Relaxed structures: Sc2BiS

In Sc2BiS, every Bi atom was replaced by Y, Mo or Sb. Each began in the structure of Sc2BiS, and the atoms and the lattice relaxed within its symmetry.

Sc2BiS (R-3m), relaxed in PBEsol (our DFT code):
{"group": "R-3m", "cell": {"a": 3.816, "c": 20.068}, "sites": [["Bi", "3a", 0, 0, 0], ["S", "3b", 0, 0, 0.5], ["Sc", "6c", 0, 0, 0.2344]]}

Sc2BiS (R-3m), relaxed in vdW-DF3-opt1 (Quantum ESPRESSO):
{"group": "R-3m", "cell": {"a": 3.839, "c": 19.969}, "sites": [["Bi", "3a", 0, 0, 0], ["S", "3b", 0, 0, 0.5], ["Sc", "6c", 0, 0, 0.2352]]}

Sc2BiS (R-3m), relaxed in LDA (VASP):
{"group": "R-3m", "cell": {"a": 3.784, "c": 19.918}, "sites": [["Bi", "3a", 0, 0, 0], ["S", "3b", 0, 0, 0.5], ["Sc", "6c", 0, 0, 0.2341]]}

Sc2BiS (R-3m), relaxed in SCAN (VASP):
{"group": "R-3m", "cell": {"a": 3.885, "c": 19.984}, "sites": [["Bi", "3a", 0, 0, 0], ["S", "3b", 0, 0, 0.5], ["Sc", "6c", 0, 0, 0.237]]}

Sc2BiS (R-3m), relaxed in HSE06 (our DFT code):
{"group": "R-3m", "cell": {"a": 3.888, "c": 19.896}, "sites": [["Bi", "3a", 0, 0, 0], ["S", "3b", 0, 0, 0.5], ["Sc", "6c", 0, 0, 0.2369]]}

Sc2YS (R-3m), relaxed in PBEsol (our DFT code):
{"group": "R-3m", "cell": {"a": 3.492, "c": 25.978}, "sites": [["S", "3b", 0, 0, 0.5], ["Sc", "6c", 0, 0, 0.2252], ["Y", "3a", 0, 0, 0]]}

Sc2YS (R-3m), relaxed in LDA (VASP):
{"group": "R-3m", "cell": {"a": 3.448, "c": 25.674}, "sites": [["S", "3b", 0, 0, 0.5], ["Sc", "6c", 0, 0, 0.2258], ["Y", "3a", 0, 0, 0]]}

Sc2YS (R-3m), relaxed in SCAN (VASP):
{"group": "R-3m", "cell": {"a": 3.549, "c": 26.333}, "sites": [["S", "3b", 0, 0, 0.5], ["Sc", "6c", 0, 0, 0.2255], ["Y", "3a", 0, 0, 0]]}

Sc2YS (R-3m), relaxed in HSE06 (our DFT code):
{"group": "R-3m", "cell": {"a": 3.556, "c": 26.278}, "sites": [["S", "3b", 0, 0, 0.5], ["Sc", "6c", 0, 0, 0.2245], ["Y", "3a", 0, 0, 0]]}

Sc2MoS (R-3m), spin-polarized, unstable to distortion according to a learned potential, relaxed in PBEsol (our DFT code):
{"group": "R-3m", "cell": {"a": 3.299, "c": 22.708}, "sites": [["Mo", "3a", 0, 0, 0], ["S", "3b", 0, 0, 0.5], ["Sc", "6c", 0, 0, 0.2416]]}

Sc2MoS (R-3m), spin-polarized, unstable to distortion according to a learned potential, relaxed in LDA (VASP):
{"group": "R-3m", "cell": {"a": 3.287, "c": 22.207}, "sites": [["Mo", "3a", 0, 0, 0], ["S", "3b", 0, 0, 0.5], ["Sc", "6c", 0, 0, 0.2424]]}

Sc2MoS (R-3m), spin-polarized, unstable to distortion according to a learned potential, relaxed in SCAN (VASP):
{"group": "R-3m", "cell": {"a": 3.335, "c": 23.17}, "sites": [["Mo", "3a", 0, 0, 0], ["S", "3b", 0, 0, 0.5], ["Sc", "6c", 0, 0, 0.2416]]}

Sc2MoS (R-3m), spin-polarized, unstable to distortion according to a learned potential, relaxed in HSE06 (our DFT code):
{"group": "R-3m", "cell": {"a": 3.314, "c": 23.496}, "sites": [["Mo", "3a", 0, 0, 0], ["S", "3b", 0, 0, 0.5], ["Sc", "6c", 0, 0, 0.2411]]}

Sc2SbS (R-3m), relaxed in PBEsol (our DFT code):
{"group": "R-3m", "cell": {"a": 3.814, "c": 19.471}, "sites": [["S", "3b", 0, 0, 0.5], ["Sb", "3a", 0, 0, 0], ["Sc", "6c", 0, 0, 0.2385]]}

Sc2SbS (R-3m), relaxed in vdW-DF3-opt1 (Quantum ESPRESSO):
{"group": "R-3m", "cell": {"a": 3.831, "c": 19.448}, "sites": [["S", "3b", 0, 0, 0.5], ["Sb", "3a", 0, 0, 0], ["Sc", "6c", 0, 0, 0.239]]}

Sc2SbS (R-3m), relaxed in LDA (VASP):
{"group": "R-3m", "cell": {"a": 3.778, "c": 19.337}, "sites": [["S", "3b", 0, 0, 0.5], ["Sb", "3a", 0, 0, 0], ["Sc", "6c", 0, 0, 0.2382]]}

Sc2SbS (R-3m), relaxed in SCAN (VASP):
{"group": "R-3m", "cell": {"a": 3.859, "c": 19.648}, "sites": [["S", "3b", 0, 0, 0.5], ["Sb", "3a", 0, 0, 0], ["Sc", "6c", 0, 0, 0.2397]]}

Sc2SbS (R-3m), relaxed in HSE06 (our DFT code):
{"group": "R-3m", "cell": {"a": 3.873, "c": 19.461}, "sites": [["S", "3b", 0, 0, 0.5], ["Sb", "3a", 0, 0, 0], ["Sc", "6c", 0, 0, 0.2402]]}

Sc2SbS (R-3m), held on the lattice of Sc2BiS, relaxed in r2SCAN (our DFT code):
{"group": "R-3m", "cell": {"a": 3.902, "c": 19.972}, "sites": [["S", "3b", 0, 0, 0.5], ["Sb", "3a", 0, 0, 0], ["Sc", "6c", 0, 0, 0.2404]]}

Sc2SbS (R-3m), held on the lattice of Sc2BiS, relaxed in PBEsol (our DFT code):
{"group": "R-3m", "cell": {"a": 3.816, "c": 20.069}, "sites": [["S", "3b", 0, 0, 0.5], ["Sb", "3a", 0, 0, 0], ["Sc", "6c", 0, 0, 0.2385]]}

Sc2SbS (R-3m), held on the lattice of Sc2BiS, relaxed in LDA (VASP):
{"group": "R-3m", "cell": {"a": 3.784, "c": 19.92}, "sites": [["S", "3b", 0, 0, 0.5], ["Sb", "3a", 0, 0, 0], ["Sc", "6c", 0, 0, 0.2381]]}

Sc2SbS (R-3m), held on the lattice of Sc2BiS, relaxed in SCAN (VASP):
{"group": "R-3m", "cell": {"a": 3.885, "c": 19.986}, "sites": [["S", "3b", 0, 0, 0.5], ["Sb", "3a", 0, 0, 0], ["Sc", "6c", 0, 0, 0.24]]}

Sc2SbS (R-3m), held on the lattice of Sc2BiS, relaxed in HSE06 (our DFT code):
{"group": "R-3m", "cell": {"a": 3.889, "c": 19.896}, "sites": [["S", "3b", 0, 0, 0.5], ["Sb", "3a", 0, 0, 0], ["Sc", "6c", 0, 0, 0.2404]]}
